Orthorhombic HHgOF from first principles

HHgOF was built from HCdOF (Pmn21) by replacing Cd by Hg.

How was it computed?
We optimised the atoms and lattice with plane-wave HSE06 in VASP, keeping the symmetry. We then ran RPA@r2SCAN (VASP) on the result. For comparison we relaxed it with r2SCAN (VASP).

Computing times, on virtual CPUs of a shared Intel Xeon server
Method | k-points | One run
HSE06 (VASP) | 5×3×4 | 8.3 min on 12 CPUs
r2SCAN (VASP) | 8×5×6 | 5 min on 1 CPU
SCAN (VASP) | 8×5×6 | 7.1 min on 1 CPU
r2SCAN-L (VASP) | 8×5×6 | 3 min on 1 CPU
SCAN0 (VASP) | 5×3×3 | 5.1 min on 6 CPUs
G0W0@r2SCAN (VASP) | 5×3×3 | 23 min on 16 CPUs
QSGW (VASP) | 4×2×3 | 3 h on 8 CPUs
RPA@r2SCAN (VASP) | n/a | 67 min on 16 CPUs
One run is the wall time to compute the 8-atom cell from scratch, at fixed geometry with those k-points, plus any analysis of its bands, orbitals and charges, which differs between methods. Semilocal runs correct the energies, forces and stresses of HSE06 (VASP) for a coarse k-mesh, and a single run's time leaves them out. The RPA's time for a cell covers about twenty starts of its program, on the primitive cell and several k-meshes, which count as one run.

A machine-learned potential finds that this structure, once disturbed, distorts and gains at least 7 meV per atom. Spin-orbit coupling is left out of the properties listed below, though the crystal holds Hg. The RPA's numerical error is about 5 meV per atom in a crystal with a clear gap and 15 in one without, or at times three times that, so it doesn't resolve smaller differences. The HSE06 k-mesh is coarse, which can put its gap about 0.05 eV off.

Where are the atoms?
{"space_group": "Pmn21 (No. 31)", "abc_angstrom": [3.617, 5.706, 4.876], "angles": [90, 90, 90], "sites": [["H", "2a", 0, 0.7662, 0.9261], ["O", "2a", 0, 0.8719, 0.7668], ["F", "2a", 0, 0.6172, 0.2233], ["Hg", "2a", 0, 0.2289, 0.0057]]}

What does the calculation predict?
Property | HSE06 | r2SCAN | RPA@r2SCAN
Band gap (eV) | 1.78 | 0.64 | n/a
Formation energy (eV/atom) | −1.043 | −1.094 | −1.026
Volume per atom (Å³) | 12.58 | 12.51 | n/a
Harmonic-mean electron mass (m_e) | n/a | 0.329 | n/a

In HSE06 the gap is nearly direct. QSGW tends to overestimate gaps. The self-consistent QSGW in the program VASP gives a band gap of 3.24 eV. SCAN0 typically makes a semiconductor's gap 0.7 eV too wide. The hybrid SCAN0 in the program VASP disagrees on the band gap, giving 2.64 eV.

What is known of its stability?
At 0 K, the machine-learned potential SevenNet-0 finds no imaginary vibration in a supercell of 64 atoms.